Computed properties of La4InGaN2 (P-6m2)

This crystal was modelled from Sc4InGaN2 (P-6m2) by replacing Sc by La.

The geometry is from PBEsol (420 eV cutoff) under symmetry constraints. Values from the hybrid HSE06, the machine-learned potential MACE-MPA-0 and r2SCAN follow a separate relaxation.

Computing times, on virtual CPUs of a shared AMD EPYC server
Method | k-points | One run
PBEsol | 13×13×3 | 62 s on 1 CPU
r2SCAN | 13×13×3 | 67 s on 1 CPU
HSE06 | 11×11×3 | 1.7 min on 8 CPUs
MACE-MPA-0 | n/a | under 1 s on 1 CPU
One run is the wall time to compute the 8-atom cell from scratch, at fixed geometry with those k-points, plus any analysis of its bands, orbitals and charges, which differs between methods.

A machine-learned potential finds that this structure, once disturbed, distorts and gains at least 43 meV per atom. HSE06 tends to make a metal's bands too wide and its moments too large, so a GGA is often nearer to measurement. The density of states is a broadened average over interpolated bands, and can be 20% or more from the value at the Fermi level itself.

The crystal is hexagonal, P-6m2 (No. 187), with a = 3.652 Å, c = 16.505 Å. Its sites are N 2h (1/3, 2/3, 0.2570); La 2i (2/3, 1/3, 0.3457), 2g (0, 0, 0.1726); Ga 1b (0, 0, 1/2); In 1e (2/3, 1/3, 0).

At 0 K, PBEsol finds no imaginary vibration at the zone centre, though MACE-MPA-0 finds it unstable, with imaginary vibration in a supercell of 32 atoms (down to 51i cm⁻¹).

Formation energy (eV/atom): PBEsol gives −0.832, HSE06 gives −0.835, MACE-MPA-0 gives −0.871, r2SCAN gives −0.912
Volume per atom (Å³): PBEsol gives 23.83, HSE06 gives 25.20, MACE-MPA-0 gives 24.57, r2SCAN gives 25.11
Bulk modulus (GPa): PBEsol gives 62, MACE-MPA-0 gives 51, r2SCAN gives 64
Density of states at E_F (states/eV per atom): PBEsol gives 1.10, HSE06 gives 0.78, r2SCAN gives 0.94
Shear modulus (GPa): PBEsol gives 14, MACE-MPA-0 gives 20, r2SCAN gives 12
Debye temperature from elasticity (K): PBEsol gives 172, MACE-MPA-0 gives 202, r2SCAN gives 158

It has no band gap in PBEsol. It has none in HSE06 either.